Computed properties of Zr2ZnAl (Amm2)

The starting structure is a calculated one from the Alexandria database (agm003169514).

Method
Our DFT code relaxed the cell in r2SCAN, with our DFT code's soft PAW datasets, plane waves to 500 eV, Gaussian smearing of 0.1 eV. That geometry also served for the hybrid HSE06 (our DFT code). A copy was also relaxed with PBEsol (our DFT code) and the machine-learned potential MACE-MPA-0.

Computing times, on virtual CPUs of a shared Intel Xeon server
Method | k-points | One run
r2SCAN (our DFT code) | 10×13×13 | 2.1 min on 2 CPUs
r2SCAN (GPAW) | 10×13×13 | not given
PBEsol (our DFT code) | 10×13×13 | 2.7 min on 1 CPU
r2SCAN+rVV10+SOC (our DFT code) | 10×13×13 | 4.7 min on 2 CPUs
HSE06 (our DFT code) | 10×12×12 | 2.1 min on 8 CPUs
HSE12s (our DFT code) | 10×12×12 | 2.2 min on 8 CPUs
MACE-MPA-0 | n/a | under 1 s on 1 CPU
One run is the wall time to compute the 4-atom cell from scratch, at fixed geometry with those k-points, plus any analysis of its bands, orbitals and charges, which differs between methods.

HSE06 tends to make a metal's bands too wide and its moments too large, so a GGA is often nearer to measurement. The density of states is a broadened average over interpolated bands, and can be 20% or more from the value at the Fermi level itself.

Properties
Formation energy (eV/atom): r2SCAN gives −0.396, PBEsol gives −0.347, MACE-MPA-0 gives −0.361
Volume per atom (Å³): r2SCAN gives 19.32, PBEsol gives 18.81, MACE-MPA-0 gives 19.13
Bulk modulus (GPa): PBEsol gives 111, MACE-MPA-0 gives 98
Density of states at E_F (states/eV per atom): r2SCAN gives 0.96, HSE06 gives 0.64, PBEsol gives 1.20
Shear modulus (GPa): PBEsol gives 60, MACE-MPA-0 gives 52
Debye temperature from elasticity (K): PBEsol gives 392, MACE-MPA-0 gives 366
Highest phonon at Γ (cm⁻¹): PBEsol gives 345, MACE-MPA-0 gives 288

It has no band gap in r2SCAN, and the states at the Fermi level are mainly Zr d. It has none in HSE06 or HSE12s either.

Stability
At 0 K, PBEsol finds no imaginary vibration at the zone centre, though MACE-MPA-0 finds a vibration that is very soft or unstable.

Structure
data_Zr2ZnAl
_symmetry_space_group_name_H-M 'Amm2'
_symmetry_Int_Tables_number 38
_cell_length_a 4.17
_cell_length_b 3.397
_cell_length_c 10.908
_cell_angle_alpha 90
_cell_angle_beta 90
_cell_angle_gamma 90
loop_
_atom_site_label
_atom_site_fract_x
_atom_site_fract_y
_atom_site_fract_z
Al1 0.5 0 0.598
Zn1 0 0 0.735
Zr1 0 0 0.0024
Zr2 0.5 0 0.3272